Relaxed structures: TiMo

In TiMo, every Mo atom was replaced by Al or Ga. Each began in the structure of TiMo, and the atoms and the lattice relaxed within its symmetry.

TiMo (Pm-3m), relaxed in rev-vdW-DF2 (VASP):
{"group": "Pm-3m", "cell": {"a": 3.144}, "sites": [["Mo", "1b", 0.5, 0.5, 0.5], ["Ti", "1a", 0, 0, 0]]}

TiAl (Pm-3m), unstable to distortion according to a learned potential, relaxed in rev-vdW-DF2 (VASP):
{"group": "Pm-3m", "cell": {"a": 3.171}, "sites": [["Al", "1b", 0.5, 0.5, 0.5], ["Ti", "1a", 0, 0, 0]]}

TiGa (Pm-3m), unstable to distortion according to a learned potential, relaxed in PBEsol (our DFT code):
{"group": "Pm-3m", "cell": {"a": 3.129}, "sites": [["Ga", "1b", 0.5, 0.5, 0.5], ["Ti", "1a", 0, 0, 0]]}

TiGa (Pm-3m), unstable to distortion according to a learned potential, relaxed in rev-vdW-DF2 (VASP):
{"group": "Pm-3m", "cell": {"a": 3.15}, "sites": [["Ga", "1b", 0.5, 0.5, 0.5], ["Ti", "1a", 0, 0, 0]]}

TiAl (Pm-3m), held on the lattice of TiMo, relaxed in PBEsol (our DFT code):
{"group": "Pm-3m", "cell": {"a": 3.127}, "sites": [["Al", "1b", 0.5, 0.5, 0.5], ["Ti", "1a", 0, 0, 0]]}

TiAl (Pm-3m), held on the lattice of TiMo, relaxed in rev-vdW-DF2 (VASP):
{"group": "Pm-3m", "cell": {"a": 3.144}, "sites": [["Al", "1b", 0.5, 0.5, 0.5], ["Ti", "1a", 0, 0, 0]]}
